Relaxed structures: Ni

The outermost plane of Ni on both faces of a (001) film of Ni was replaced by Fe, Ru or Pd. The film has 5 atoms in its cell. They relaxed, at the in-plane lattice that an earlier step gave it.

A (001) film of Ni, about 9 Å thick, spin-polarized, relaxed in PBEsol (GPAW):
5
Lattice="2.4487 0 0 0 2.4487 0 0 0 19.9282" pbc="T T F"
Ni 1.224 1.224 6.539
Ni 0 0 8.213
Ni 1.224 1.224 9.964
Ni 0 0 11.715
Ni 1.224 1.224 13.39

A (001) film of Ni, about 9 Å thick, with Fe for the outermost Ni, spin-polarized, relaxed in PBEsol (GPAW):
5
Lattice="2.4487 0 0 0 2.4487 0 0 0 19.8276" pbc="T T F"
Fe 1.224 1.224 6.393
Ni 0 0 8.161
Ni 1.224 1.224 9.914
Ni 0 0 11.667
Fe 1.224 1.224 13.435

A (001) film of Ni, about 9 Å thick, with Ru for the outermost Ni, spin-polarized, relaxed in PBEsol (GPAW):
5
Lattice="2.4487 0 0 0 2.4487 0 0 0 19.8276" pbc="T T F"
Ru 1.224 1.224 6.294
Ni 0 0 8.153
Ni 1.224 1.224 9.914
Ni 0 0 11.674
Ru 1.224 1.224 13.533

A (001) film of Ni, about 9 Å thick, with Pd for the outermost Ni, spin-polarized, relaxed in PBEsol (GPAW):
5
Lattice="2.4487 0 0 0 2.4487 0 0 0 19.8276" pbc="T T F"
Pd 1.224 1.224 6.227
Ni 0 0 8.185
Ni 1.224 1.224 9.914
Ni 0 0 11.643
Pd 1.224 1.224 13.6
